Relaxed structures: Sc2Zr2BiAs

One point defect at a time was put into Sc2Zr2BiAs: Sc vacancy (9-fold site); Zr-on-Bi antisite. The perfect cell has 30 atoms. Its lattice was held, and the atoms relaxed.

Sc2Zr2BiAs (I4mm), relaxed in r2SCAN:
{"group": "I4mm", "cell": {"a": 4.094, "c": 15.796}, "sites": [["As", "2a", 0, 0, 0.5311], ["Bi", "2a", 0, 0, 0.8123], ["Sc", "2a", 0, 0, 0.3549], ["Sc", "2a", 0, 0, 0.9996], ["Zr", "4b", 0, 0.5, 0.1632]]}

Sc2Zr2BiAs (I4mm), relaxed in PBEsol:
{"group": "I4mm", "cell": {"a": 4.042, "c": 15.651}, "sites": [["As", "2a", 0, 0, 0.5315], ["Bi", "2a", 0, 0, 0.8119], ["Sc", "2a", 0, 0, 0.3556], ["Sc", "2a", 0, 0, 0.9992], ["Zr", "4b", 0, 0.5, 0.163]]}

A neutral Sc vacancy (9-fold site) in Sc2Zr2BiAs (I4mm), 30-atom cell, relaxed in r2SCAN:
{"group": "I4", "cell": {"a": 9.156, "c": 15.796}, "sites": [["As", "2a", 0, 0, 0.4681], ["As", "8c", 0.1042, 0.69, 0.9689], ["Bi", "2a", 0, 0, 0.1802], ["Bi", "8c", 0.1006, 0.7022, 0.6886], ["Sc", "2a", 0, 0, 0.6459], ["Sc", "8c", 0.0977, 0.704, 0.4998], ["Sc", "8c", 0.0992, 0.6978, 0.1443], ["Zr", "4b", 0, 0.5, 0.3356], ["Zr", "8c", 0.0997, 0.2003, 0.8419], ["Zr", "8c", 0.1024, 0.198, 0.3346]]}

A neutral Sc vacancy (9-fold site) in Sc2Zr2BiAs (I4mm), 30-atom cell, relaxed in PBEsol:
{"group": "I4", "cell": {"a": 9.038, "c": 15.651}, "sites": [["As", "2a", 0, 0, 0.4676], ["As", "8c", 0.1035, 0.6911, 0.9685], ["Bi", "2a", 0, 0, 0.1801], ["Bi", "8c", 0.1006, 0.7025, 0.6892], ["Sc", "2a", 0, 0, 0.6447], ["Sc", "8c", 0.0983, 0.7038, 0.5003], ["Sc", "8c", 0.0991, 0.6974, 0.1439], ["Zr", "4b", 0, 0.5, 0.3358], ["Zr", "8c", 0.0997, 0.1999, 0.8417], ["Zr", "8c", 0.1022, 0.1979, 0.3349]]}

A neutral Zr-on-Bi antisite in Sc2Zr2BiAs (I4mm), 30-atom cell, relaxed in r2SCAN:
{"group": "I4", "cell": {"a": 9.156, "c": 15.796}, "sites": [["As", "2a", 0, 0, 0.6692], ["As", "8c", 0.1001, 0.6977, 0.1673], ["Bi", "8c", 0.0988, 0.7004, 0.8877], ["Sc", "2a", 0, 0, 0.2066], ["Sc", "2a", 0, 0, 0.8459], ["Sc", "8c", 0.0974, 0.7056, 0.3458], ["Sc", "8c", 0.1011, 0.6979, 0.6998], ["Zr", "2a", 0, 0, 0.3939], ["Zr", "4b", 0, 0.5, 0.0358], ["Zr", "8c", 0.0972, 0.2018, 0.5349], ["Zr", "8c", 0.0985, 0.1998, 0.0373]]}

A neutral Zr-on-Bi antisite in Sc2Zr2BiAs (I4mm), 30-atom cell, relaxed in PBEsol:
{"group": "I4", "cell": {"a": 9.038, "c": 15.651}, "sites": [["As", "2a", 0, 0, 0.668], ["As", "8c", 0.1, 0.6982, 0.1674], ["Bi", "8c", 0.0984, 0.7005, 0.888], ["Sc", "2a", 0, 0, 0.2057], ["Sc", "2a", 0, 0, 0.8447], ["Sc", "8c", 0.0975, 0.7056, 0.3459], ["Sc", "8c", 0.1005, 0.6988, 0.7001], ["Zr", "2a", 0, 0, 0.3932], ["Zr", "4b", 0, 0.5, 0.0361], ["Zr", "8c", 0.0977, 0.2021, 0.5348], ["Zr", "8c", 0.0988, 0.2001, 0.0376]]}
